Relaxed structures: GdVO4

In GdVO4, one V atom in 6 was replaced by Cr, Ga or Pt. All runs used one cell of 36 atoms, in which the atoms and the lattice relaxed.

GdVO4 (I41/amd), spin-polarized, relaxed in vdW-DF2 (VASP):
{"group": "I4_1/amd", "origin": 2, "cell": {"a": 7.355, "c": 6.513}, "sites": [["Gd", "4a", 0, 0.25, 0.875], ["O", "16h", 0, 0.0669, 0.2038], ["V", "4b", 0, 0.25, 0.375]]}

Pt substituting for V in GdVO4 (I41/amd), 1 in 6, spin-polarized, relaxed in PBEsol (VASP):
{"group": "I-4m2", "cell": {"a": 7.189, "c": 19.189}, "sites": [["Gd", "2a", 0, 0, 0], ["Gd", "2c", 0, 0.5, 0.25], ["Gd", "4e", 0, 0, 0.3274], ["Gd", "4f", 0, 0.5, 0.5832], ["O", "8i", 0, 0.178, 0.5714], ["O", "8i", 0, 0.1833, 0.8925], ["O", "8i", 0, 0.1836, 0.2214], ["O", "8i", 0, 0.3179, 0.6929], ["O", "8i", 0, 0.3182, 0.026], ["O", "8i", 0, 0.3185, 0.3577], ["Pt", "2b", 0, 0, 0.5], ["V", "2d", 0, 0.5, 0.75], ["V", "4e", 0, 0, 0.1644], ["V", "4f", 0, 0.5, 0.0846]]}

Pt substituting for V in GdVO4 (I41/amd), 1 in 6, spin-polarized, relaxed in r2SCAN (VASP):
{"group": "I-4m2", "cell": {"a": 7.216, "c": 19.335}, "sites": [["Gd", "2a", 0, 0, 0], ["Gd", "2c", 0, 0.5, 0.25], ["Gd", "4e", 0, 0, 0.3277], ["Gd", "4f", 0, 0.5, 0.5835], ["O", "8i", 0, 0.1781, 0.5707], ["O", "8i", 0, 0.1827, 0.8919], ["O", "8i", 0, 0.1831, 0.2213], ["O", "8i", 0, 0.3183, 0.6934], ["O", "8i", 0, 0.3187, 0.0263], ["O", "8i", 0, 0.319, 0.3583], ["Pt", "2b", 0, 0, 0.5], ["V", "2d", 0, 0.5, 0.75], ["V", "4e", 0, 0, 0.1646], ["V", "4f", 0, 0.5, 0.0845]]}
